Relaxed structures: CaNi4O8

In CaNi4O8, one Ni atom in 8 (site 1 of 2) was replaced by Fe or As. All runs used one cell of 26 atoms, in which the atoms and the lattice relaxed.

CaNi4O8 (R-3m), spin-polarized, relaxed in r2SCAN+rVV10:
{"group": "R-3m", "cell": {"a": 5.642, "c": 16.579}, "sites": [["Ca", "3a", 0, 0, 0], ["Ni", "3b", 0, 0, 0.5], ["Ni", "9d", 0, 0.5, 0.5], ["O", "6c", 0, 0, 0.2242], ["O", "18h", 0.0191, 0.5096, 0.7738]]}

Fe substituting for Ni (site 1 of 2) in CaNi4O8 (R-3m), 1 in 8, spin-polarized, relaxed in r2SCAN:
{"group": "R-3m", "cell": {"a": 5.681, "c": 33.337}, "sites": [["Ca", "6c", 0, 0, 0.2496], ["Fe", "3a", 0, 0, 0], ["Ni", "3b", 0, 0, 0.5], ["Ni", "9d", 0, 0.5, 0.5], ["Ni", "9e", 0, 0.5, 0], ["O", "6c", 0, 0, 0.1382], ["O", "6c", 0, 0, 0.3625], ["O", "18h", 0.0179, 0.509, 0.3633], ["O", "18h", 0.02, 0.51, 0.8628]]}

Fe substituting for Ni (site 1 of 2) in CaNi4O8 (R-3m), 1 in 8, spin-polarized, relaxed in r2SCAN+rVV10:
{"group": "R-3m", "cell": {"a": 5.665, "c": 33.115}, "sites": [["Ca", "6c", 0, 0, 0.2504], ["Fe", "3b", 0, 0, 0.5], ["Ni", "3a", 0, 0, 0], ["Ni", "9d", 0, 0.5, 0.5], ["Ni", "9e", 0, 0.5, 0], ["O", "6c", 0, 0, 0.1372], ["O", "6c", 0, 0, 0.3621], ["O", "18h", 0.0175, 0.5087, 0.8635], ["O", "18h", 0.0194, 0.5097, 0.363]]}

As substituting for Ni (site 1 of 2) in CaNi4O8 (R-3m), 1 in 8, spin-polarized, relaxed in r2SCAN:
{"group": "R-3", "cell": {"a": 5.68, "c": 32.749}, "sites": [["As", "3a", 0, 0, 0], ["Ca", "6c", 0, 0, 0.2509], ["Ni", "3b", 0, 0, 0.5], ["Ni", "9d", 0, 0.5, 0.5], ["Ni", "9e", 0, 0.5, 0], ["O", "6c", 0, 0, 0.1378], ["O", "6c", 0, 0, 0.3599], ["O", "18f", 0.0204, 0.5102, 0.8634], ["O", "18f", 0.0212, 0.5319, 0.6353]]}

As substituting for Ni (site 1 of 2) in CaNi4O8 (R-3m), 1 in 8, spin-polarized, relaxed in PBEsol:
{"group": "R-3", "cell": {"a": 5.686, "c": 32.444}, "sites": [["As", "3a", 0, 0, 0], ["Ca", "6c", 0, 0, 0.2505], ["Ni", "3b", 0, 0, 0.5], ["Ni", "9d", 0, 0.5, 0.5], ["Ni", "9e", 0, 0.5, 0], ["O", "6c", 0, 0, 0.1377], ["O", "6c", 0, 0, 0.3598], ["O", "18f", 0.0167, 0.5083, 0.8633], ["O", "18f", 0.0192, 0.5313, 0.635]]}

As substituting for Ni (site 1 of 2) in CaNi4O8 (R-3m), 1 in 8, spin-polarized, relaxed in r2SCAN+rVV10:
{"group": "R-3", "cell": {"a": 5.666, "c": 32.45}, "sites": [["As", "3a", 0, 0, 0], ["Ca", "6c", 0, 0, 0.2509], ["Ni", "3b", 0, 0, 0.5], ["Ni", "9d", 0, 0.5, 0.5], ["Ni", "9e", 0, 0.5, 0], ["O", "6c", 0, 0, 0.1374], ["O", "6c", 0, 0, 0.3603], ["O", "18f", 0.0197, 0.5098, 0.8636], ["O", "18f", 0.0214, 0.5319, 0.635]]}
